Relaxed structures: MgZnTe2

In MgZnTe2, a fraction x of the Te atoms was replaced by Se. Every composition used one cell of 12 atoms with 6 of these sites, and the atoms and the lattice relaxed.

MgZnTe2 (P3m1), relaxed in AM05 (SIESTA):
{"group": "P3m1", "cell": {"a": 4.422, "c": 7.291}, "sites": [["Mg", "1c", "2/3", "1/3", 0.9969], ["Te", "1b", "1/3", "2/3", 0.1392], ["Te", "1c", "2/3", "1/3", 0.612], ["Zn", "1b", "1/3", "2/3", 0.5019]]}

Mg3Zn3Te5Se (P31m), relaxed in AM05 (SIESTA):
{"group": "P31m", "cell": {"a": 7.561, "c": 7.21}, "sites": [["Mg", "1a", 0, 0, 0.0311], ["Mg", "2b", "1/3", "2/3", 0.9982], ["Se", "1a", 0, 0, 0.3918], ["Te", "2b", "1/3", "2/3", 0.3865], ["Te", "3c", 0, 0.6747, 0.8596], ["Zn", "3c", 0, 0.6824, 0.4929]]}

Mg3Zn3Te2Se4 (Cm), relaxed in AM05 (SIESTA):
{"group": "Cm", "cell": {"a": 7.295, "b": 12.67, "c": 6.889, "beta": 90.0}, "sites": [["Mg", "2a", 0.1861, 0.5, 0.9772], ["Mg", "4b", 0.1567, 0.1764, 0.0125], ["Se", "4b", 0.1651, 0.1689, 0.3894], ["Se", "4b", 0.3363, 0.3293, 0.8625], ["Te", "2a", 0.1717, 0.5, 0.384], ["Te", "2a", 0.3254, 0, 0.8654], ["Zn", "2a", 0.3171, 0, 0.484], ["Zn", "4b", 0.3418, 0.325, 0.5053]]}

Mg3Zn3TeSe5 (P31m), relaxed in AM05 (SIESTA):
{"group": "P31m", "cell": {"a": 7.227, "c": 6.779}, "sites": [["Mg", "1a", 0, 0, 0.9692], ["Mg", "2b", "1/3", "2/3", 0.0053], ["Se", "2b", "1/3", "2/3", 0.3891], ["Se", "3c", 0, 0.6594, 0.8659], ["Te", "1a", 0, 0, 0.3836], ["Zn", "3c", 0, 0.6498, 0.5036]]}

MgZnSe2 (P3m1), relaxed in AM05 (SIESTA):
{"group": "P3m1", "cell": {"a": 4.119, "c": 6.7}, "sites": [["Mg", "1c", "2/3", "1/3", 0.9997], ["Se", "1b", "1/3", "2/3", 0.136], ["Se", "1c", "2/3", "1/3", 0.6122], ["Zn", "1b", "1/3", "2/3", 0.5021]]}
